Orthorhombic PtNi3Al4 from first principles

The starting structure is that of NiAl (Pm-3m), with 1/4 of the Ni replaced by Pt in one ordered arrangement.

Method
VASP relaxed the cell in PBEsol, with PBE PAW potentials (Al, Ni, Pt), a 450 eV cutoff, Gaussian smearing of 0.1 eV. A copy was also relaxed with the machine-learned potential PET-OMat-S.

Computing times, on virtual CPUs of a shared server
Method | k-points | One run
PBEsol (VASP) | 7×7×12 | 2.6 min on 1 CPU
PET-OMat-S | n/a | under 1 s on 1 CPU
One run is the wall time to compute the 8-atom cell from scratch, at fixed geometry with those k-points, plus any analysis of its bands, orbitals and charges, which differs between methods.

The density of states is a broadened average over interpolated bands, and can be 20% or more from the value at the Fermi level itself. The properties listed below are for a state with no moment on Ni.

Structure
data_PtNi3Al4
_symmetry_space_group_name_H-M 'Cmmm'
_symmetry_Int_Tables_number 65
_cell_length_a 5.823
_cell_length_b 11.567
_cell_length_c 2.945
_cell_angle_alpha 90
_cell_angle_beta 90
_cell_angle_gamma 90
loop_
_atom_site_label
_atom_site_fract_x
_atom_site_fract_y
_atom_site_fract_z
Al1 0.2635 0.13 0.5
Ni1 0 0.2444 0
Ni2 0 0.5 0
Pt1 0 0 0

Properties
Property | PBEsol | PET-OMat-S
Formation energy (eV/atom) | −0.748 | −0.725
Volume per atom (Å³) | 12.40 | 12.72
Bulk modulus (GPa) | 180 | 164
Density of states at E_F (states/eV per atom) | 0.40 | n/a
Shear modulus (GPa) | 70 | 59
Debye temperature from elasticity (K) | 426 | 392
Highest phonon at Γ (cm⁻¹) | 393 | 369

It has no band gap in PBEsol. The force field EAM has no result, as it relaxes the parent to another structure.

Stability
At 0 K, PBEsol finds no imaginary vibration at the zone centre.